Tetragonal Mg2WCu3 from first principles

This crystal was derived from Mg2WRh3 (P4/mmm) by replacing Rh by Cu.

How was it computed?
The geometry is from r2SCAN (our DFT code, 500 eV cutoff) under symmetry constraints. Values from PBEsol (our DFT code) follow a separate relaxation.

Computing times, on virtual CPUs of a shared AMD EPYC server
Method | k-points | One run
r2SCAN (our DFT code) | 14×14×4 | 71 s on 1 CPU
PBEsol (our DFT code) | 14×14×4 | 47 s on 1 CPU
r2SCAN+D3(BJ) (our DFT code) | 14×14×4 | 41 s on 1 CPU
HSE06 (our DFT code) | 11×11×3 | 46 s on 4 CPUs
One run is the wall time to compute the 6-atom cell from scratch, at fixed geometry with those k-points, plus any analysis of its bands, orbitals and charges, which differs between methods.

The plasma energy is the unscreened one, from the bands' slopes on the Fermi surface, which was sampled on a fine grid of its own, and not on the k-mesh. It is not the plasmon's energy, which is shifted by transitions between bands. Among metals that have been measured, Drude fits to optical data mostly come within 10% of such values for simple and noble metals. They are up to about 40% lower for transition metals and their compounds, and lower still for strongly correlated ones. The mean over directions is a root mean square. Spin-orbit coupling can matter with W: in tests on metals with 5d elements, it lowered the plasma energy by 5% typically and 17% at most. The product ρλ of resistivity and mean free path follows from the Fermi surface alone, which was sampled on a fine grid of its own, and not on the k-mesh. It assumes one mean free path λ for all electrons, and gives neither ρ nor λ by itself. The smaller it is, the less resistivity a thin film's or wire's surfaces add. As a guide to real films it is rough: among metals that have been measured, fits to resistivity against thickness match it for some, and are larger for most, at times tenfold. The mean over directions is a harmonic one. Spin-orbit coupling can matter with W: in tests on W and Pt, it raised ρλ by 10 to 25%.

Where are the atoms?
The crystal is tetragonal (P4/mmm). Its primitive cell in extended XYZ format, in Å:
6
Lattice="2.8229 0 0 0 2.8229 0 0 0 10.8183" pbc="T T T"
Mg 0 0 3.581
Mg 0 0 7.238
Cu 1.411 1.411 5.409
Cu 1.411 1.411 1.757
Cu 1.411 1.411 9.061
W 0 0 0

What does the calculation predict?
Property | Method and value
Formation energy (eV/atom) | r2SCAN gives 0.143, PBEsol gives 0.127
Volume per atom (Å³) | r2SCAN gives 14.37, PBEsol gives 14.23
Drude plasma energy (mean over directions), in eV | r2SCAN gives 6.35, PBEsol gives 6.21
Resistivity times mean free path, ρλ (mean over directions), in 10⁻¹⁶ Ω m² | r2SCAN gives 9.4, PBEsol gives 9.5

It has no band gap in r2SCAN. It has none in HSE06 either.

What is known of its stability?
At 0 K, PBEsol finds an imaginary vibration in a supercell of 300 atoms, which may only come from too few k-points, though SOGGA in the program VASP finds no imaginary vibration at the zone centre. In r2SCAN it is unstable against its elements.